Relaxed structures: PbTiO3

In PbTiO3, every Ti atom was replaced by Zr, Sn or Hf. Each began in the structure of PbTiO3, and the atoms and the lattice relaxed within its symmetry.

PbTiO3 (Pm-3m), unstable to distortion according to a learned potential, relaxed in PBE+rVV10L (VASP):
{"group": "Pm-3m", "cell": {"a": 3.954}, "sites": [["O", "3c", 0, 0.5, 0.5], ["Pb", "1a", 0, 0, 0], ["Ti", "1b", 0.5, 0.5, 0.5]]}

PbZrO3 (Pm-3m), unstable to distortion according to a learned potential, relaxed in PBE+rVV10L (VASP):
{"group": "Pm-3m", "cell": {"a": 4.173}, "sites": [["O", "3c", 0, 0.5, 0.5], ["Pb", "1a", 0, 0, 0], ["Zr", "1b", 0.5, 0.5, 0.5]]}

PbSnO3 (Pm-3m), unstable to distortion according to a learned potential, relaxed in PBE+rVV10L (VASP):
{"group": "Pm-3m", "cell": {"a": 4.109}, "sites": [["O", "3c", 0, 0.5, 0.5], ["Pb", "1a", 0, 0, 0], ["Sn", "1b", 0.5, 0.5, 0.5]]}

PbHfO3 (Pm-3m), unstable to distortion according to a learned potential, relaxed in PBE+rVV10L (VASP):
{"group": "Pm-3m", "cell": {"a": 4.138}, "sites": [["Hf", "1b", 0.5, 0.5, 0.5], ["O", "3c", 0, 0.5, 0.5], ["Pb", "1a", 0, 0, 0]]}

PbZrO3 (Pm-3m), held on the lattice of PbTiO3, relaxed in PBEsol (ABINIT):
{"group": "Pm-3m", "cell": {"a": 3.918}, "sites": [["O", "3c", 0, 0.5, 0.5], ["Pb", "1a", 0, 0, 0], ["Zr", "1b", 0.5, 0.5, 0.5]]}

PbZrO3 (Pm-3m), held on the lattice of PbTiO3, relaxed in PBE+rVV10L (VASP):
{"group": "Pm-3m", "cell": {"a": 3.954}, "sites": [["O", "3c", 0, 0.5, 0.5], ["Pb", "1a", 0, 0, 0], ["Zr", "1b", 0.5, 0.5, 0.5]]}
